Relaxed structures: Pt3S2Se4

A uniaxial stress strained Pt3S2Se4 along [010]. Positive strain is tensile. Indices refer to the conventional cell of the ordered crystal (C2/m). On the hexagonal axes of the simpler crystal in which S and Se aren't told apart, [010] is of the type <11-20>. The atoms and the rest of the lattice relaxed, so that the only stress is the imposed one.

Pt3S2Se4 (C2/m), -0.8% uniaxial strain along [010], relaxed in rev-vdW-DF2 (VASP):
{"group": "C2/m", "cell": {"a": 12.099, "b": 3.678, "c": 8.186, "beta": 96.22}, "sites": [["Pt", "2b", 0, 0.5, 0], ["Pt", "4i", 0.1605, 0, 0.3346], ["S", "4i", 0.1303, 0, 0.039], ["Se", "4i", 0.0167, 0.5, 0.3116], ["Se", "4i", 0.1955, 0, 0.6451]]}

Pt3S2Se4 (C2/m), -1.6% uniaxial strain along [010], relaxed in rev-vdW-DF2 (VASP):
{"group": "C2/m", "cell": {"a": 12.193, "b": 3.649, "c": 8.191, "beta": 96.32}, "sites": [["Pt", "2b", 0, 0.5, 0], ["Pt", "4i", 0.1604, 0, 0.3348], ["S", "4i", 0.1301, 0, 0.0392], ["Se", "4i", 0.0167, 0.5, 0.3117], ["Se", "4i", 0.1958, 0, 0.6452]]}

Pt3S2Se4 (C2/m), -2.4% uniaxial strain along [010], relaxed in rev-vdW-DF2 (VASP):
{"group": "C2/m", "cell": {"a": 12.294, "b": 3.619, "c": 8.196, "beta": 96.45}, "sites": [["Pt", "2b", 0, 0.5, 0], ["Pt", "4i", 0.1603, 0, 0.3349], ["S", "4i", 0.1299, 0, 0.0394], ["Se", "4i", 0.0168, 0.5, 0.3118], ["Se", "4i", 0.1961, 0, 0.6453]]}

Pt3S2Se4 (C2/m), -2.4% uniaxial strain along [010], other dimensions held, relaxed in rev-vdW-DF2 (VASP):
{"group": "C2/m", "cell": {"a": 12.007, "b": 3.619, "c": 8.184, "beta": 96.18}, "sites": [["Pt", "2b", 0, 0.5, 0], ["Pt", "4i", 0.1605, 0, 0.3345], ["S", "4i", 0.1326, 0, 0.039], ["Se", "4i", 0.0144, 0.5, 0.3112], ["Se", "4i", 0.1933, 0, 0.6448]]}
